Relaxed structures: LiF

The outermost plane of Li on both faces of a (001) film of LiF was replaced by Na or Ag. The film has 10 atoms in its cell. They relaxed, at the in-plane lattice that an earlier step gave it.

A (001) film of LiF, about 10 Å thick, relaxed in PBEsol (VASP):
10
Lattice="2.8305 0 0 0 2.8305 0 0 0 21.006" pbc="T T F"
F 0 0 6.465
Li 1.415 1.415 6.528
Li 0 0 8.485
F 1.415 1.415 8.496
F 0 0 10.503
Li 1.415 1.415 10.503
Li 0 0 12.521
F 1.415 1.415 12.51
F 0 0 14.541
Li 1.415 1.415 14.478

A (001) film of LiF, about 10 Å thick, relaxed in LDA (SIESTA):
10
Lattice="2.8305 0 0 0 2.8305 0 0 0 21.006" pbc="T T F"
F 0 0 6.588
Li 1.415 1.415 6.63
Li 0 0 8.548
F 1.415 1.415 8.558
F 0 0 10.503
Li 1.415 1.415 10.503
F 1.415 1.415 12.448
Li 0 0 12.458
F 0 0 14.418
Li 1.415 1.415 14.376

A (001) film of LiF, about 10 Å thick, with Na for the outermost Li, relaxed in PBEsol (VASP):
10
Lattice="2.8305 0 0 0 2.8305 0 0 0 21.077" pbc="T T F"
Na 1.415 1.415 6.218
F 0 0 6.26
Li 0 0 8.53
F 1.415 1.415 8.532
F 0 0 10.538
Li 1.415 1.415 10.538
Li 0 0 12.547
F 1.415 1.415 12.545
F 0 0 14.817
Na 1.415 1.415 14.859

A (001) film of LiF, about 10 Å thick, with Na for the outermost Li, relaxed in LDA (SIESTA):
10
Lattice="2.8305 0 0 0 2.8305 0 0 0 21.077" pbc="T T F"
F 0 0 6.44
Na 1.415 1.415 6.379
Li 0 0 8.586
F 1.415 1.415 8.599
F 0 0 10.538
Li 1.415 1.415 10.538
Li 0 0 12.491
F 1.415 1.415 12.478
F 0 0 14.637
Na 1.415 1.415 14.698

A (001) film of LiF, about 10 Å thick, with Ag for the outermost Li, relaxed in PBEsol (VASP):
10
Lattice="2.8305 0 0 0 2.8305 0 0 0 21.077" pbc="T T F"
Ag 1.415 1.415 5.308
F 0 0 6.415
Li 0 0 8.527
F 1.415 1.415 8.529
F 0 0 10.538
Li 1.415 1.415 10.538
Li 0 0 12.55
F 1.415 1.415 12.548
F 0 0 14.662
Ag 1.415 1.415 15.769

A (001) film of LiF, about 10 Å thick, with Ag for the outermost Li, relaxed in LDA (SIESTA):
10
Lattice="2.8305 0 0 0 2.8305 0 0 0 21.077" pbc="T T F"
Ag 1.415 1.415 5.605
F 0 0 6.639
Li 0 0 8.598
F 1.415 1.415 8.582
F 0 0 10.538
Li 1.415 1.415 10.538
Li 0 0 12.479
F 1.415 1.415 12.495
F 0 0 14.438
Ag 1.415 1.415 15.472
